Relaxed structures: Zr2Sn2S5Se3

In Zr2Sn2S5Se3, one S atom in 10 (site 2 of 3) was replaced by P or Cl. All runs used one cell of 24 atoms, in which the atoms and the lattice relaxed.

Zr2Sn2S5Se3 (Cm), relaxed in r2SCAN (VASP):
{"group": "Cm", "cell": {"a": 13.0, "b": 7.58, "c": 7.398, "beta": 124.45}, "sites": [["S", "2a", 0.114, 0.5, 0.8585], ["S", "4b", 0.3696, 0.2339, 0.8625], ["S", "4b", 0.3835, 0.2358, 0.3778], ["Se", "2a", 0.1095, 0, 0.3624], ["Se", "2a", 0.1278, 0, 0.8929], ["Se", "2a", 0.14, 0.5, 0.3867], ["Sn", "2a", 0.3586, 0, 0.5983], ["Sn", "2a", 0.389, 0, 0.1318], ["Zr", "4b", 0.1274, 0.2539, 0.6445]]}

Zr2Sn2S5Se3 (Cm), relaxed in PBEsol (GPAW):
{"group": "Cm", "cell": {"a": 12.885, "b": 7.421, "c": 7.272, "beta": 124.22}, "sites": [["S", "2a", 0.3933, 0, 0.1389], ["S", "4b", 0.115, 0.2596, 0.6297], ["S", "4b", 0.1321, 0.2607, 0.1448], ["Se", "2a", 0.3476, 0, 0.5983], ["Se", "2a", 0.3713, 0.5, 0.0948], ["Se", "2a", 0.401, 0.5, 0.6461], ["Sn", "2a", 0.0965, 0.5, 0.8631], ["Sn", "2a", 0.1516, 0.5, 0.4211], ["Zr", "4b", 0.3722, 0.248, 0.3444]]}

Zr2Sn2S5Se3 (Cm), relaxed in LDA (CP2K):
{"group": "Cm", "cell": {"a": 12.757, "b": 7.333, "c": 7.229, "beta": 124.49}, "sites": [["S", "2a", 0.3867, 0, 0.6436], ["S", "4b", 0.1156, 0.2573, 0.6014], ["S", "4b", 0.1309, 0.2586, 0.117], ["Se", "2a", 0.3492, 0, 0.0963], ["Se", "2a", 0.375, 0.5, 0.653], ["Se", "2a", 0.4014, 0.5, 0.1545], ["Sn", "2a", 0.0987, 0.5, 0.3322], ["Sn", "2a", 0.1526, 0.5, 0.8826], ["Zr", "4b", 0.3718, 0.2471, 0.4005]]}

P substituting for S (site 2 of 3) in Zr2Sn2S5Se3 (Cm), 1 in 10, relaxed in r2SCAN (VASP):
24
Lattice="0 -7.4809 0 -6.5246 3.7405 -0.0982 1.9896 -3.7405 -12.2087" pbc="T T T"
P -0.231 -7.481 -11.534
S -3.363 -5.524 -11.49
Se -0.067 -3.74 -11.531
S -3.363 -1.957 -11.49
Sn -4.657 -3.74 -10.096
Zr -1.222 -5.642 -10.002
Zr -1.222 -1.839 -10.002
Se -2.411 -3.74 -8.45
S 0.829 -9.288 -8.406
Se -2.443 -7.481 -8.416
S 0.829 -5.674 -8.406
Sn -0.166 -7.481 -6.898
Se -4.343 -3.74 -5.51
S -1.098 -5.71 -5.286
S -1.098 -1.771 -5.286
S -4.336 0 -5.311
Zr -5.424 -1.836 -3.983
Zr -5.424 1.836 -3.983
Sn -2.109 0 -3.717
S -3.348 -5.699 -2.372
S -3.348 -1.782 -2.372
Se -0.123 -3.74 -2.312
Se 0.11 -7.481 -2.2
Sn -4.404 0 -0.837

P substituting for S (site 2 of 3) in Zr2Sn2S5Se3 (Cm), 1 in 10, relaxed in PBEsol (GPAW):
24
Lattice="0 -7.3094 0 -6.4531 3.6547 -0.1237 1.9173 -3.6547 -12.0332" pbc="T T T"
P -0.335 -7.309 -11.477
Se -0.092 -3.655 -11.418
S -3.41 -5.449 -11.321
S -3.41 -1.861 -11.321
Sn -4.707 -3.655 -9.98
Zr -1.243 -5.502 -9.89
Zr -1.243 -1.807 -9.89
S 0.751 -9.129 -8.285
Se -2.519 -7.309 -8.32
S 0.751 -5.489 -8.285
Se -2.447 -3.655 -8.337
Sn -0.274 -7.309 -6.807
Se -4.287 -3.655 -5.539
S -4.209 0 -5.274
S -1.092 -5.529 -5.167
S -1.092 -1.78 -5.167
Zr -5.315 -1.797 -3.985
Zr -5.315 1.797 -3.985
Sn -2.004 0 -3.563
S -3.312 -5.521 -2.32
Se -0.185 -3.655 -2.319
S -3.312 -1.788 -2.32
Se 0.224 -7.309 -2.094
Sn -4.435 0 -0.852

P substituting for S (site 2 of 3) in Zr2Sn2S5Se3 (Cm), 1 in 10, relaxed in LDA (CP2K):
24
Lattice="0 -7.2302 0 -6.387 3.6151 -0.0965 1.9464 -3.6151 -11.9256" pbc="T T T"
P -0.261 -7.23 -11.374
Se -0.008 -3.615 -11.3
S -3.323 -5.41 -11.205
S -3.323 -1.82 -11.205
Zr -1.172 -5.443 -9.795
Sn -4.596 -3.615 -9.847
Zr -1.172 -1.787 -9.795
S 0.784 -9.051 -8.18
Se -2.468 -7.23 -8.237
S 0.784 -5.41 -8.18
Se -2.377 -3.615 -8.23
Sn -0.25 -7.23 -6.745
Se -4.183 -3.615 -5.447
S -4.196 0 -5.257
S -1.085 -5.457 -5.126
S -1.085 -1.773 -5.126
Zr -5.256 -1.776 -3.941
Zr -5.256 1.776 -3.941
Sn -1.984 0 -3.524
S -3.277 -5.449 -2.283
Se -0.181 -3.615 -2.285
S -3.277 -1.782 -2.283
Se 0.207 -7.23 -2.07
Sn -4.384 0 -0.816

Cl substituting for S (site 2 of 3) in Zr2Sn2S5Se3 (Cm), 1 in 10, relaxed in r2SCAN (VASP):
24
Lattice="0 -7.5955 0 -6.5772 3.7978 -0.0909 2.0188 -3.7978 -12.1967" pbc="T T T"
Se -0.166 -3.798 -11.566
Cl -0.282 -7.596 -11.509
S -3.408 -5.575 -11.378
S -3.408 -2.021 -11.378
Zr -1.208 -5.673 -10.007
Zr -1.208 -1.923 -10.007
Sn -4.268 -3.798 -9.75
S 0.867 -9.378 -8.532
Se -2.379 -7.596 -8.498
S 0.867 -5.814 -8.532
Se -2.1 -3.798 -8.282
Sn -0.195 -7.596 -6.86
Se -4.437 -3.798 -5.54
S -1.111 -5.782 -5.278
S -1.111 -1.813 -5.278
S -4.366 0 -5.292
Zr -5.499 -1.867 -3.994
Zr -5.499 1.867 -3.994
Sn -2.191 0 -3.724
S -3.462 -5.77 -2.379
S -3.462 -1.826 -2.379
Se -0.168 -3.798 -2.345
Se 0.058 -7.596 -2.241
Sn -4.545 0 -0.904

Cl substituting for S (site 2 of 3) in Zr2Sn2S5Se3 (Cm), 1 in 10, relaxed in PBEsol (GPAW):
24
Lattice="0 -7.4463 0 -6.5044 3.7232 -0.1107 1.9574 -3.7232 -12.0227" pbc="T T T"
Se -0.191 -3.723 -11.472
Cl -0.228 -7.446 -11.362
S -3.432 -5.505 -11.216
S -3.432 -1.942 -11.216
Zr -1.211 -5.558 -9.915
Zr -1.211 -1.889 -9.915
Sn -4.242 -3.723 -9.561
S 0.796 -9.238 -8.38
Se -2.458 -7.446 -8.436
S 0.796 -5.655 -8.38
Se -2.048 -3.723 -8.137
Sn -0.309 -7.446 -6.778
Se -4.395 -3.723 -5.561
S -1.127 -5.627 -5.17
S -1.127 -1.819 -5.17
S -4.244 0 -5.246
Zr -5.408 -1.832 -4.007
Zr -5.408 1.832 -4.007
Sn -2.121 0 -3.576
Se -0.247 -3.723 -2.392
S -3.453 -5.615 -2.326
S -3.453 -1.831 -2.326
Se 0.15 -7.446 -2.155
Sn -4.605 0 -0.92

Cl substituting for S (site 2 of 3) in Zr2Sn2S5Se3 (Cm), 1 in 10, relaxed in LDA (CP2K):
24
Lattice="0 -7.3714 0 -6.4313 3.6857 -0.0923 1.9672 -3.6857 -11.888" pbc="T T T"
Cl -0.21 -7.371 -11.253
Se -0.125 -3.686 -11.323
S -3.372 -5.466 -11.097
S -3.372 -1.906 -11.097
Zr -1.173 -5.503 -9.792
Zr -1.173 -1.869 -9.792
Sn -4.17 -3.686 -9.452
S 0.83 -9.161 -8.275
Se -2.419 -7.371 -8.321
S 0.83 -5.582 -8.275
Se -2.011 -3.686 -8.023
Sn -0.269 -7.371 -6.699
Se -4.301 -3.686 -5.461
S -4.216 0 -5.202
S -1.116 -5.56 -5.127
S -1.116 -1.811 -5.127
Zr -5.348 -1.811 -3.941
Zr -5.348 1.811 -3.941
Sn -2.09 0 -3.536
S -3.393 -5.546 -2.283
Se -0.254 -3.686 -2.347
S -3.393 -1.825 -2.283
Se 0.148 -7.371 -2.109
Sn -4.54 0 -0.897
